Relaxed structures: KNiPS4

In KNiPS4, one K atom in 4 was replaced by Ca, Cs or Ba. All runs used one cell of 28 atoms, in which the atoms and the lattice relaxed.

KNiPS4 (P42/mnm), relaxed in PBEsol (VASP):
{"group": "P4_2/mnm", "cell": {"a": 8.266, "c": 10.692}, "sites": [["K", "4d", 0, 0.5, 0.25], ["Ni", "2a", 0, 0, 0], ["Ni", "2b", 0, 0, 0.5], ["P", "4f", 0.2493, 0.7507, 0.5], ["S", "8i", 0.0033, 0.2636, 0], ["S", "8j", 0.1335, 0.8665, 0.3569]]}

Ca substituting for K in KNiPS4 (P42/mnm), 1 in 4, spin-polarized, relaxed in PBEsol (VASP):
{"group": "P-4", "cell": {"a": 8.182, "c": 10.308}, "sites": [["Ca", "1c", 0.5, 0.5, 0], ["K", "1a", 0, 0, 0], ["K", "1b", 0, 0, 0.5], ["K", "1d", 0.5, 0.5, 0.5], ["Ni", "2g", 0, 0.5, 0.2317], ["Ni", "2g", 0, 0.5, 0.7673], ["P", "4h", 0.262, 0.7358, 0.7612], ["S", "4h", 0.0167, 0.2346, 0.2438], ["S", "4h", 0.1441, 0.6177, 0.6146], ["S", "4h", 0.1586, 0.6144, 0.9151], ["S", "4h", 0.2748, 0.5119, 0.2333]]}

Cs substituting for K in KNiPS4 (P42/mnm), 1 in 4, relaxed in PBEsol (VASP):
{"group": "P-4", "cell": {"a": 8.287, "c": 11.063}, "sites": [["Cs", "1c", 0.5, 0.5, 0], ["K", "1a", 0, 0, 0], ["K", "1b", 0, 0, 0.5], ["K", "1d", 0.5, 0.5, 0.5], ["Ni", "2g", 0, 0.5, 0.2595], ["Ni", "2g", 0, 0.5, 0.7403], ["P", "4h", 0.2436, 0.7554, 0.741], ["S", "4h", 0.0022, 0.7636, 0.2558], ["S", "4h", 0.1229, 0.6426, 0.8784], ["S", "4h", 0.1282, 0.6393, 0.6027], ["S", "4h", 0.2621, 0.4902, 0.2616]]}

Ba substituting for K in KNiPS4 (P42/mnm), 1 in 4, spin-polarized, relaxed in PBEsol (VASP) (doubtful):
{"group": "P-4", "cell": {"a": 8.269, "c": 10.498}, "sites": [["Ba", "1c", 0.5, 0.5, 0], ["K", "1a", 0, 0, 0], ["K", "1b", 0, 0, 0.5], ["K", "1d", 0.5, 0.5, 0.5], ["Ni", "2g", 0, 0.5, 0.2429], ["Ni", "2g", 0, 0.5, 0.7587], ["P", "4h", 0.252, 0.7468, 0.754], ["S", "4h", 0.0075, 0.2343, 0.2474], ["S", "4h", 0.1349, 0.6291, 0.6104], ["S", "4h", 0.1418, 0.6301, 0.9038], ["S", "4h", 0.2684, 0.4998, 0.246]]}

Ba substituting for K in KNiPS4 (P42/mnm), 1 in 4, spin-polarized, relaxed in r2SCAN (VASP):
{"group": "P-4", "cell": {"a": 8.315, "c": 10.669}, "sites": [["Ba", "1c", 0.5, 0.5, 0], ["K", "1a", 0, 0, 0], ["K", "1b", 0, 0, 0.5], ["K", "1d", 0.5, 0.5, 0.5], ["Ni", "2g", 0, 0.5, 0.2446], ["Ni", "2g", 0, 0.5, 0.7567], ["P", "4h", 0.2507, 0.2508, 0.2474], ["S", "4h", 0.0084, 0.2303, 0.2485], ["S", "4h", 0.135, 0.6319, 0.6113], ["S", "4h", 0.1404, 0.6337, 0.8996], ["S", "4h", 0.2714, 0.4953, 0.2473]]}
